Relaxed structures: CsCuS

Films of CsCuS with (100) faces were cut to different thicknesses. Each has the bulk's composition, and bare surfaces. Indices refer to the conventional cell of the ordered crystal (Cmcm). The in-plane lattice was held at the bulk's, and all atoms relaxed.

CsCuS (Cmcm), relaxed in HSE06:
{"group": "Cmcm", "cell": {"a": 5.366, "b": 14.947, "c": 5.192}, "sites": [["Cs", "4c", 0, 0.3511, 0.75], ["Cu", "4a", 0, 0, 0], ["S", "4c", 0, 0.1154, 0.75]]}

The (100) surface of CsCuS (Cmcm), 5.3 Å film, relaxed in HSE06:
12
Lattice="14.9511 0 0 0 5.1951 0 0 0 15.6316" pbc="T T F"
Cs 11.625 1.299 5.938
Cs 3.326 3.896 5.938
S 1.725 1.299 7.311
S 13.226 3.896 7.311
Cu 0 0 7.36
Cu 0 2.598 7.36
Cu 7.476 0 8.272
S 9.2 1.299 8.321
Cu 7.476 2.598 8.272
S 5.751 3.896 8.321
Cs 4.149 1.299 9.694
Cs 10.802 3.896 9.694

The (100) surface of CsCuS (Cmcm), 5.3 Å film, relaxed in PBEsol:
12
Lattice="14.6963 0 0 0 5.0362 0 0 0 15.6316" pbc="T T F"
Cs 11.472 1.259 5.917
Cs 3.224 3.777 5.917
Cu 0 0 7.428
S 1.722 1.259 7.39
Cu 0 2.518 7.428
S 12.974 3.777 7.39
Cu 7.348 0 8.203
S 9.07 1.259 8.241
Cu 7.348 2.518 8.203
S 5.626 3.777 8.241
Cs 4.124 1.259 9.715
Cs 10.572 3.777 9.715

The (100) surface of CsCuS (Cmcm), 5.3 Å film, relaxed in r2SCAN:
12
Lattice="14.9219 0 0 0 5.0852 0 0 0 15.6316" pbc="T T F"
Cs 11.631 1.271 5.888
Cs 3.291 3.814 5.888
Cu 0 0 7.421
S 1.725 1.271 7.383
Cu 0 2.543 7.421
S 13.197 3.814 7.383
Cu 7.461 0 8.211
S 9.186 1.271 8.248
Cu 7.461 2.543 8.211
S 5.736 3.814 8.248
Cs 4.17 1.271 9.744
Cs 10.752 3.814 9.744

The (100) surface of CsCuS (Cmcm), 7.9 Å film, relaxed in HSE06:
18
Lattice="14.9511 0 0 0 5.1951 0 0 0 18.2631" pbc="T T F"
Cu 7.476 0 6.347
Cu 7.476 2.598 6.347
S 9.185 1.299 6.565
S 5.766 3.896 6.565
Cs 12.317 1.299 6.688
Cs 2.634 3.896 6.688
Cu 0 0 9.132
S 1.727 1.299 9.132
Cs 5.67 1.299 9.132
Cu 0 2.598 9.132
Cs 9.281 3.896 9.132
S 13.224 3.896 9.132
Cs 12.317 1.299 11.575
Cs 2.634 3.896 11.575
S 9.185 1.299 11.698
S 5.766 3.896 11.698
Cu 7.476 0 11.916
Cu 7.476 2.598 11.916

The (100) surface of CsCuS (Cmcm), 7.9 Å film, relaxed in PBEsol:
18
Lattice="14.6963 0 0 0 5.0362 0 0 0 18.2631" pbc="T T F"
Cu 7.348 0 6.413
Cu 7.348 2.518 6.413
S 9.061 1.259 6.591
S 5.635 3.777 6.591
Cs 12.154 1.259 6.717
Cs 2.542 3.777 6.717
Cu 0 0 9.132
S 1.73 1.259 9.132
Cs 5.557 1.259 9.132
Cu 0 2.518 9.132
Cs 9.14 3.777 9.132
S 12.967 3.777 9.132
Cs 12.154 1.259 11.546
Cs 2.542 3.777 11.546
S 9.061 1.259 11.673
S 5.635 3.777 11.673
Cu 7.348 0 11.85
Cu 7.348 2.518 11.85

The (100) surface of CsCuS (Cmcm), 7.9 Å film, relaxed in r2SCAN:
18
Lattice="14.9219 0 0 0 5.0852 0 0 0 18.2631" pbc="T T F"
Cu 7.461 0 6.366
Cu 7.461 2.543 6.366
S 9.178 1.271 6.547
S 5.744 3.814 6.547
Cs 12.328 1.271 6.667
Cs 2.594 3.814 6.667
Cu 0 0 9.132
S 1.732 1.271 9.132
Cs 5.639 1.271 9.132
Cu 0 2.543 9.132
Cs 9.283 3.814 9.132
S 13.19 3.814 9.132
Cs 12.328 1.271 11.596
Cs 2.594 3.814 11.596
S 9.178 1.271 11.717
S 5.744 3.814 11.717
Cu 7.461 0 11.897
Cu 7.461 2.543 11.897

The (100) surface of CsCuS (Cmcm), 10.5 Å film, relaxed in HSE06:
24
Lattice="14.9511 0 0 0 5.1951 0 0 0 20.8947" pbc="T T F"
Cs 12.155 1.299 6.229
Cs 2.796 3.896 6.229
Cu 7.476 0 7.184
Cu 7.476 2.598 7.184
S 9.179 1.299 7.385
S 5.772 3.896 7.385
Cu 0 0 8.312
S 1.726 1.299 8.311
Cu 0 2.598 8.312
S 13.225 3.896 8.311
Cs 5.308 1.299 9.698
Cs 9.643 3.896 9.698
Cs 12.783 1.299 11.196
Cs 2.168 3.896 11.196
Cu 7.476 0 12.583
S 9.202 1.299 12.584
Cu 7.476 2.598 12.583
S 5.75 3.896 12.584
S 1.704 1.299 13.51
S 13.247 3.896 13.51
Cu 0 0 13.711
Cu 0 2.598 13.711
Cs 4.679 1.299 14.665
Cs 10.272 3.896 14.665

The (100) surface of CsCuS (Cmcm), 10.5 Å film, relaxed in PBEsol:
24
Lattice="14.6963 0 0 0 5.0362 0 0 0 20.8947" pbc="T T F"
Cs 11.982 1.259 6.267
Cs 2.714 3.777 6.267
Cu 7.348 0 7.278
Cu 7.348 2.518 7.278
S 9.057 1.259 7.442
S 5.639 3.777 7.442
Cu 0 0 8.356
S 1.728 1.259 8.363
Cu 0 2.518 8.356
S 12.968 3.777 8.363
Cs 5.214 1.259 9.75
Cs 9.483 3.777 9.75
Cs 12.562 1.259 11.144
Cs 2.135 3.777 11.144
Cu 7.348 0 12.538
S 9.076 1.259 12.531
Cu 7.348 2.518 12.538
S 5.62 3.777 12.531
S 1.709 1.259 13.452
S 12.987 3.777 13.452
Cu 0 0 13.617
Cu 0 2.518 13.617
Cs 4.634 1.259 14.627
Cs 10.062 3.777 14.627

The (100) surface of CsCuS (Cmcm), 10.5 Å film, relaxed in r2SCAN:
24
Lattice="14.9219 0 0 0 5.0852 0 0 0 20.8947" pbc="T T F"
Cs 12.146 1.271 6.197
Cs 2.776 3.814 6.197
Cu 7.461 0 7.242
Cu 7.461 2.543 7.242
S 9.173 1.271 7.4
S 5.748 3.814 7.4
Cu 0 0 8.323
S 1.73 1.271 8.332
Cu 0 2.543 8.323
S 13.192 3.814 8.332
Cs 5.282 1.271 9.755
Cs 9.64 3.814 9.755
Cs 12.742 1.271 11.14
Cs 2.179 3.814 11.14
Cu 7.461 0 12.572
S 9.191 1.271 12.563
Cu 7.461 2.543 12.572
S 5.731 3.814 12.563
S 1.712 1.271 13.494
S 13.209 3.814 13.494
Cu 0 0 13.653
Cu 0 2.543 13.653
Cs 4.685 1.271 14.698
Cs 10.237 3.814 14.698
